Relaxed structures: SnSi3

One point defect at a time was put into SnSi3: Sn-on-Si antisite (next to 3 Si and 1 Sn); Si-on-Sn antisite; H interstitial. The perfect cell has 28 atoms. Its lattice was held, and the atoms relaxed.

A neutral Sn-on-Si antisite (next to 3 Si and 1 Sn) in SnSi3 (R3m), 28-atom cell, relaxed in PBE (GPAW):
{"group": "R3", "cell": {"a": 10.775, "c": 20.05}, "sites": [["Si", "3a", 0, 0, 0.7566], ["Si", "3a", 0, 0, 0.8747], ["Si", "9b", 0.0449, 0.8061, 0.5417], ["Si", "9b", 0.0449, 0.8111, 0.9114], ["Si", "9b", 0.0489, 0.807, 0.4247], ["Si", "9b", 0.1299, 0.4112, 0.8727], ["Si", "9b", 0.1411, 0.4247, 0.7559], ["Si", "9b", 0.1429, 0.433, 0.2425], ["Sn", "3a", 0, 0, 0.2444], ["Sn", "3a", 0, 0, 0.3833], ["Sn", "9b", 0.0492, 0.8111, 0.042], ["Sn", "9b", 0.1445, 0.4295, 0.3727]]}

A neutral Si-on-Sn antisite in SnSi3 (R3m), 28-atom cell, relaxed in PBE (GPAW):
{"group": "R3", "cell": {"a": 10.775, "c": 20.05}, "sites": [["Si", "3a", 0, 0, 0.1099], ["Si", "3a", 0, 0, 0.2327], ["Si", "3a", 0, 0, 0.6136], ["Si", "3a", 0, 0, 0.7311], ["Si", "9b", 0.0429, 0.8222, 0.2775], ["Si", "9b", 0.0459, 0.8114, 0.3966], ["Si", "9b", 0.0463, 0.8081, 0.7663], ["Si", "9b", 0.1421, 0.4289, 0.1014], ["Si", "9b", 0.1444, 0.4303, 0.7336], ["Si", "9b", 0.1466, 0.4289, 0.615], ["Sn", "9b", 0.0517, 0.8097, 0.8977], ["Sn", "9b", 0.142, 0.4244, 0.2327]]}
